Relaxed structures: CuAl7

In CuAl7, one Al atom in 42 (next to 8 Al and 4 Cu) was replaced by Ge, In or Pb. All runs used one cell of 48 atoms, in which the atoms and the lattice relaxed.

CuAl7 (Cm), relaxed in r2SCAN:
{"group": "Cm", "cell": {"a": 5.554, "b": 18.257, "c": 2.804, "beta": 120.31}, "sites": [["Al", "2a", 0.1024, 0.5, 0.6024], ["Al", "4b", 0.2452, 0.1164, 0.2452], ["Al", "4b", 0.2513, 0.3762, 0.2512], ["Al", "4b", 0.4123, 0.249, 0.9125], ["Cu", "2a", 0.0801, 0, 0.5797]]}

CuAl7 (Cm), relaxed in PBEsol:
{"group": "Cm", "cell": {"a": 5.572, "b": 18.301, "c": 2.813, "beta": 120.27}, "sites": [["Al", "2a", 0.3939, 0, 0.3939], ["Al", "4b", 0.0886, 0.2513, 0.0884], ["Al", "4b", 0.2487, 0.124, 0.7484], ["Al", "4b", 0.2555, 0.3847, 0.7558], ["Cu", "2a", 0.4205, 0.5, 0.4208]]}

CuAl7 (Cm), relaxed in HSE06:
{"group": "Cm", "cell": {"a": 5.593, "b": 18.434, "c": 2.82, "beta": 120.2}, "sites": [["Al", "2a", 0.1006, 0.5, 0.6014], ["Al", "4b", 0.2454, 0.1166, 0.2455], ["Al", "4b", 0.2516, 0.3763, 0.252], ["Al", "4b", 0.4125, 0.2489, 0.912], ["Cu", "2a", 0.0802, 0, 0.5795]]}

Ge substituting for Al (next to 8 Al and 4 Cu) in CuAl7 (Cm), 1 in 42, relaxed in r2SCAN:
48
Lattice="0.0029 0 9.617 -8.4112 0 -4.811 -4.2042 -9.12 2.403" pbc="T T T"
Al -8.409 -2.14 -3.629
Al -9.814 -4.539 -2.832
Al -8.407 0 -1.933
Al -5.595 0 -1.947
Al -9.804 -6.976 -1.227
Al -7.006 -2.262 -1.201
Al -4.207 -2.26 -1.194
Al -8.41 -4.571 -0.425
Al -5.605 -4.58 -0.423
Cu -6.96 0 0.291
Cu -4.203 0 0.379
Cu -1.425 0 0.463
Al -11.21 -6.858 1.202
Al -8.412 -6.86 1.209
Al -5.617 -6.843 1.216
Al -8.408 -2.078 1.172
Al -5.612 -2.119 1.181
Al -2.808 -2.137 1.176
Al -9.809 -4.54 1.98
Al -7.017 -4.529 1.978
Al -4.211 -4.526 1.976
Al -5.597 0 2.902
Al -2.81 0 2.867
Al -9.816 -7.001 3.584
Al -7.013 -6.983 3.579
Al -4.202 -6.98 3.585
Al -6.998 -2.27 3.621
Al -4.198 -2.256 3.614
Al -1.398 -2.258 3.609
Al -8.415 -4.594 4.379
Al -5.607 -4.581 4.382
Al -2.804 -4.572 4.385
Cu -1.448 0 5.106
Cu -4.205 0 5.193
Cu -6.984 0 5.272
Al -11.203 -6.85 6.024
Al -8.403 -6.864 6.017
Al -5.602 -6.862 6.012
Al -5.597 -2.144 5.987
Al -2.792 -2.124 5.991
Al -7.009 -4.548 6.788
Al -4.203 -4.549 6.789
Al -2.807 0 7.7
Ge -0.001 0 7.777
Al -6.996 -6.996 8.394
Al -4.201 -7.042 8.386
Al -1.41 -2.277 8.43
Al -2.81 -4.592 9.192

Ge substituting for Al (next to 8 Al and 4 Cu) in CuAl7 (Cm), 1 in 42, relaxed in PBEsol:
48
Lattice="0.0024 0 9.6512 -8.4393 0 -4.8277 -4.2184 -9.1502 2.4118" pbc="T T T"
Al -8.438 -2.13 -3.649
Al -9.846 -4.548 -2.845
Al -8.433 0 -1.934
Al -5.609 0 -1.95
Al -9.835 -7.013 -1.235
Al -7.029 -2.272 -1.206
Al -4.223 -2.271 -1.2
Al -8.438 -4.585 -0.428
Al -5.623 -4.6 -0.429
Cu -6.974 0 0.273
Cu -4.218 0 0.373
Cu -1.437 0 0.473
Al -11.248 -6.879 1.206
Al -8.441 -6.879 1.212
Al -5.64 -6.856 1.219
Al -5.632 -2.101 1.181
Al -2.82 -2.129 1.175
Al -8.436 -2.029 1.18
Al -9.842 -4.55 1.983
Al -7.044 -4.531 1.98
Al -4.226 -4.533 1.979
Al -5.621 0 2.937
Al -2.823 0 2.882
Al -9.85 -7.049 3.593
Al -7.039 -7.021 3.587
Al -4.217 -7.02 3.59
Al -7.021 -2.282 3.633
Al -4.211 -2.264 3.628
Al -1.401 -2.264 3.623
Al -8.444 -4.618 4.391
Al -5.625 -4.602 4.395
Al -2.813 -4.588 4.399
Cu -1.459 0 5.105
Cu -4.217 0 5.207
Cu -7.003 0 5.297
Al -11.24 -6.868 6.045
Al -8.429 -6.886 6.039
Al -5.619 -6.886 6.035
Al -5.614 -2.137 6.005
Al -2.799 -2.108 6.01
Al -7.032 -4.562 6.81
Al -4.218 -4.565 6.812
Al -2.812 0 7.748
Ge -0.006 0 7.877
Al -4.215 -7.122 8.42
Al -7.018 -7.043 8.421
Al -1.419 -2.294 8.458
Al -2.823 -4.619 9.219

Ge substituting for Al (next to 8 Al and 4 Cu) in CuAl7 (Cm), 1 in 42, relaxed in HSE06:
48
Lattice="0.0074 0 9.6819 -8.4666 0 -4.8474 -4.2296 -9.2234 2.4172" pbc="T T T"
Al -8.464 -2.164 -3.657
Al -9.876 -4.589 -2.852
Al -8.462 0 -1.954
Al -5.634 0 -1.963
Al -9.869 -7.058 -1.239
Al -7.053 -2.286 -1.212
Al -4.233 -2.282 -1.204
Al -8.465 -4.626 -0.429
Al -5.641 -4.625 -0.424
Cu -7.015 0 0.304
Cu -4.232 0 0.376
Cu -1.426 0 0.454
Al -11.282 -6.938 1.205
Al -8.462 -6.941 1.213
Al -5.651 -6.921 1.222
Al -2.825 -2.155 1.183
Al -8.461 -2.12 1.177
Al -5.647 -2.144 1.186
Al -9.87 -4.598 1.993
Al -7.06 -4.584 1.992
Al -4.235 -4.575 1.99
Al -5.633 0 2.912
Al -2.824 0 2.889
Al -9.877 -7.079 3.603
Al -7.054 -7.068 3.601
Al -4.227 -7.06 3.607
Al -7.041 -2.294 3.643
Al -4.223 -2.281 3.639
Al -1.402 -2.282 3.635
Al -8.465 -4.649 4.407
Al -5.639 -4.634 4.413
Al -2.819 -4.624 4.416
Cu -4.232 0 5.225
Cu -1.447 0 5.158
Cu -7.036 0 5.294
Al -5.632 -2.166 6.026
Al -2.807 -2.15 6.03
Al -11.271 -6.929 6.06
Al -8.453 -6.942 6.056
Al -5.631 -6.942 6.052
Al -7.049 -4.6 6.834
Al -4.228 -4.597 6.836
Al -2.816 0 7.735
Ge 0.003 0 7.789
Al -7.036 -7.073 8.447
Al -4.224 -7.104 8.442
Al -1.414 -2.302 8.486
Al -2.823 -4.639 9.257

In substituting for Al (next to 8 Al and 4 Cu) in CuAl7 (Cm), 1 in 42, relaxed in r2SCAN:
48
Lattice="0.0019 0 9.6229 -8.4409 0 -4.8131 -4.2195 -9.1715 2.4049" pbc="T T T"
Al -8.44 -2.138 -3.646
Al -9.839 -4.546 -2.834
Al -5.638 0 -1.93
Al -9.83 -7.023 -1.225
Al -7.039 -2.274 -1.214
Al -4.24 -2.277 -1.189
Al -8.437 -4.619 -0.433
Al -5.633 -4.589 -0.423
Cu -7.029 0 0.288
Cu -4.251 0 0.404
Cu -1.482 0 0.498
Al -8.441 -2.206 1.135
Al -11.259 -6.898 1.191
Al -8.459 -6.895 1.216
Al -5.663 -6.846 1.22
Al -5.639 -2.117 1.184
Al -2.829 -2.143 1.181
Al -9.853 -4.583 1.982
Al -7.044 -4.562 1.983
Al -4.224 -4.55 1.98
In -8.437 0 2.885
Al -5.553 0 2.945
Al -2.801 0 2.888
Al 0.001 0 2.863
Al -9.858 -7.055 3.589
Al -7.049 -7.028 3.586
Al -4.218 -7.034 3.571
Al -6.993 -2.327 3.631
Al -4.199 -2.283 3.623
Al -1.403 -2.274 3.602
Al -8.444 -4.622 4.385
Al -5.617 -4.626 4.384
Al -2.806 -4.606 4.383
Cu -1.417 0 5.103
Cu -4.188 0 5.216
Cu -6.954 0 5.309
Al -8.419 -6.889 6.028
Al -5.623 -6.898 6.007
Al -11.213 -6.845 6.036
Al -5.609 -2.148 5.993
Al -2.799 -2.125 5.996
Al -7.026 -4.566 6.788
Al -4.216 -4.553 6.785
Al -2.881 0 7.747
Al -7.019 -7.047 8.4
Al -4.219 -6.965 8.353
Al -1.442 -2.326 8.438
Al -2.822 -4.61 9.201

In substituting for Al (next to 8 Al and 4 Cu) in CuAl7 (Cm), 1 in 42, relaxed in PBEsol:
48
Lattice="-0.0005 0 9.6702 -8.4561 0 -4.8347 -4.2283 -9.1903 2.4178" pbc="T T T"
Al -8.455 -2.125 -3.667
Al -9.858 -4.547 -2.853
Al -5.648 0 -1.925
Al -9.847 -7.054 -1.232
Al -7.052 -2.28 -1.219
Al -4.249 -2.285 -1.193
Al -8.453 -4.632 -0.44
Al -5.645 -4.606 -0.431
Cu -7.051 0 0.286
Cu -4.26 0 0.407
Cu -1.484 0 0.511
Al -8.457 -2.184 1.138
Al -11.281 -6.91 1.199
Al -8.477 -6.906 1.225
Al -5.674 -6.859 1.228
Al -5.653 -2.095 1.189
Al -2.837 -2.131 1.183
Al -9.873 -4.584 1.987
Al -7.059 -4.561 1.987
Al -4.234 -4.551 1.983
In -8.454 0 2.923
Al -2.806 0 2.916
Al 0.001 0 2.886
Al -5.568 0 2.989
Al -9.881 -7.095 3.607
Al -7.065 -7.06 3.601
Al -4.227 -7.066 3.585
Al -4.207 -2.289 3.643
Al -1.406 -2.28 3.62
Al -7.009 -2.332 3.651
Al -8.462 -4.639 4.401
Al -5.63 -4.643 4.4
Al -2.813 -4.621 4.399
Cu -1.411 0 5.123
Cu -4.193 0 5.244
Cu -6.967 0 5.346
Al -5.634 -6.91 6.038
Al -5.619 -2.136 6.02
Al -2.803 -2.104 6.024
Al -11.237 -6.858 6.069
Al -8.435 -6.901 6.061
Al -7.041 -4.57 6.817
Al -4.226 -4.558 6.813
Al -2.885 0 7.812
Al -7.032 -7.086 8.442
Al -4.229 -7.006 8.391
Al -1.446 -2.332 8.48
Al -2.831 -4.629 9.239

In substituting for Al (next to 8 Al and 4 Cu) in CuAl7 (Cm), 1 in 42, relaxed in HSE06:
48
Lattice="-0.0049 0 9.7003 -8.4853 0 -4.8458 -4.2451 -9.2684 2.4273" pbc="T T T"
Al -8.484 -2.166 -3.666
Al -9.895 -4.592 -2.846
Al -8.486 0 -1.966
Al -5.669 0 -1.949
Al -9.888 -7.094 -1.226
Al -7.078 -2.295 -1.215
Al -4.261 -2.297 -1.194
Al -8.488 -4.67 -0.428
Al -5.667 -4.635 -0.42
Cu -7.062 0 0.303
Cu -4.268 0 0.408
Cu -1.478 0 0.492
Al -11.323 -6.973 1.213
Al -8.506 -6.971 1.233
Al -5.696 -6.919 1.236
Al -8.488 -2.242 1.153
Al -2.842 -2.169 1.194
Al -5.667 -2.147 1.198
Al -9.912 -4.633 2.008
Al -7.086 -4.612 2.008
Al -4.25 -4.598 2.002
In -8.486 0 2.897
Al -2.817 0 2.906
Al -5.587 0 2.951
Al -9.913 -7.121 3.625
Al -7.087 -7.1 3.622
Al -4.244 -7.103 3.607
Al -1.413 -2.296 3.636
Al -7.037 -2.351 3.668
Al -4.228 -2.304 3.657
Al -8.495 -4.67 4.429
Al -5.655 -4.676 4.427
Al -2.829 -4.655 4.424
Cu -1.429 0 5.151
Cu -7.006 0 5.345
Cu -4.217 0 5.258
Al -5.647 -2.174 6.047
Al -2.821 -2.155 6.046
Al -8.473 -6.965 6.084
Al -5.659 -6.972 6.064
Al -11.282 -6.918 6.095
Al -4.248 -4.599 6.845
Al -7.074 -4.614 6.852
Al -2.902 0 7.79
Al -4.248 -7.027 8.426
Al -7.066 -7.114 8.473
Al -1.456 -2.349 8.509
Al -2.846 -4.657 9.281

Pb substituting for Al (next to 8 Al and 4 Cu) in CuAl7 (Cm), 1 in 42, relaxed in r2SCAN:
48
Lattice="0.0055 0 9.6502 -8.4623 0 -4.83 -4.2284 -9.2048 2.4101" pbc="T T T"
Al -8.458 -2.143 -3.674
Al -9.857 -4.544 -2.85
Al -5.65 0 -1.944
Al -9.839 -7.04 -1.227
Al -7.058 -2.282 -1.235
Al -4.262 -2.291 -1.188
Al -8.456 -4.645 -0.449
Al -5.653 -4.59 -0.428
Cu -7.041 0 0.216
Cu -4.28 0 0.421
Cu -1.535 0 0.569
Al -8.462 -2.266 1.105
Al -11.286 -6.923 1.175
Al -8.49 -6.914 1.222
Al -5.701 -6.826 1.228
Al -2.848 -2.155 1.186
Al -5.667 -2.108 1.194
Al -9.882 -4.615 1.982
Al -7.07 -4.577 1.987
Al -4.239 -4.548 1.979
Al 0.002 0 2.847
Pb -8.454 0 2.886
Al -2.806 0 2.893
Al -5.521 0 2.996
Al -9.895 -7.097 3.605
Al -4.224 -7.062 3.566
Al -7.076 -7.05 3.596
Al -4.192 -2.301 3.64
Al -1.403 -2.283 3.6
Al -6.978 -2.378 3.653
Al -8.468 -4.657 4.389
Al -5.623 -4.661 4.39
Al -2.809 -4.625 4.388
Cu -1.422 0 5.051
Cu -4.174 0 5.25
Cu -6.915 0 5.391
Al -5.631 -6.922 6.01
Al -5.605 -2.165 6.013
Al -2.787 -2.118 6.019
Al -8.421 -6.904 6.05
Al -11.206 -6.827 6.063
Al -7.038 -4.579 6.798
Al -4.223 -4.56 6.791
Al -2.927 0 7.796
Al -4.229 -6.939 8.345
Al -7.016 -7.086 8.429
Al -1.467 -2.379 8.468
Al -2.836 -4.628 9.227

Pb substituting for Al (next to 8 Al and 4 Cu) in CuAl7 (Cm), 1 in 42, relaxed in PBEsol:
48
Lattice="0.0046 0 9.6868 -8.4843 0 -4.8475 -4.2398 -9.2355 2.4197" pbc="T T T"
Al -8.48 -2.128 -3.698
Al -9.882 -4.55 -2.863
Al -5.663 0 -1.943
Al -9.862 -7.076 -1.235
Al -7.078 -2.289 -1.241
Al -4.275 -2.3 -1.192
Al -8.479 -4.665 -0.452
Al -5.669 -4.607 -0.431
Cu -7.06 0 0.214
Cu -4.297 0 0.43
Cu -1.548 0 0.585
Al -8.485 -2.257 1.104
Al -11.317 -6.947 1.178
Al -8.515 -6.936 1.228
Al -5.718 -6.847 1.231
Al -2.859 -2.15 1.186
Al -5.687 -2.093 1.196
Al -9.909 -4.629 1.989
Al -7.091 -4.585 1.992
Al -4.252 -4.557 1.984
Pb -8.477 0 2.91
Al -2.815 0 2.912
Al 0.002 0 2.863
Al -5.538 0 3.025
Al -9.926 -7.142 3.616
Al -7.099 -7.085 3.606
Al -4.236 -7.107 3.569
Al -1.406 -2.29 3.613
Al -6.994 -2.387 3.667
Al -4.201 -2.31 3.656
Al -8.491 -4.678 4.403
Al -5.637 -4.685 4.404
Al -2.817 -4.646 4.402
Cu -1.423 0 5.064
Cu -4.18 0 5.277
Cu -6.925 0 5.424
Al -5.646 -6.945 6.033
Al -5.617 -2.16 6.032
Al -2.791 -2.103 6.04
Al -8.441 -6.925 6.075
Al -11.234 -6.848 6.086
Al -7.057 -4.59 6.822
Al -4.234 -4.571 6.815
Al -2.933 0 7.846
Al -4.241 -6.979 8.371
Al -7.031 -7.133 8.459
Al -1.474 -2.388 8.498
Al -2.846 -4.65 9.259

Pb substituting for Al (next to 8 Al and 4 Cu) in CuAl7 (Cm), 1 in 42, relaxed in HSE06:
48
Lattice="0.006 0 9.7109 -8.5135 0 -4.8607 -4.2537 -9.3184 2.4251" pbc="T T T"
Al -8.508 -2.169 -3.698
Al -9.916 -4.596 -2.868
Al -5.685 0 -1.956
Al -9.901 -7.127 -1.234
Al -7.101 -2.31 -1.242
Al -4.287 -2.318 -1.196
Al -8.509 -4.705 -0.452
Al -5.687 -4.643 -0.43
Cu -7.086 0 0.225
Cu -4.302 0 0.419
Cu -1.538 0 0.563
Al -8.513 -2.3 1.115
Al -11.355 -7.009 1.183
Al -8.54 -7.001 1.23
Al -5.735 -6.907 1.234
Al -2.863 -2.18 1.194
Al -5.7 -2.132 1.204
Al -9.941 -4.675 1.995
Al -7.113 -4.632 1.999
Al -4.264 -4.6 1.99
Pb -8.504 0 2.9
Al -2.822 0 2.914
Al 0.002 0 2.867
Al -5.556 0 3.007
Al -9.954 -7.186 3.629
Al -7.117 -7.138 3.619
Al -4.249 -7.149 3.588
Al -1.41 -2.312 3.625
Al -7.02 -2.411 3.676
Al -4.217 -2.329 3.664
Al -8.518 -4.718 4.415
Al -5.656 -4.722 4.418
Al -2.828 -4.683 4.416
Cu -1.429 0 5.092
Cu -4.202 0 5.281
Cu -6.962 0 5.415
Al -8.471 -6.99 6.089
Al -5.664 -7.007 6.05
Al -11.273 -6.907 6.101
Al -5.641 -2.191 6.052
Al -2.804 -2.145 6.058
Al -7.082 -4.636 6.841
Al -4.25 -4.614 6.834
Al -2.942 0 7.832
Al -4.254 -7.018 8.4
Al -7.058 -7.173 8.483
Al -1.475 -2.411 8.52
Al -2.853 -4.686 9.285
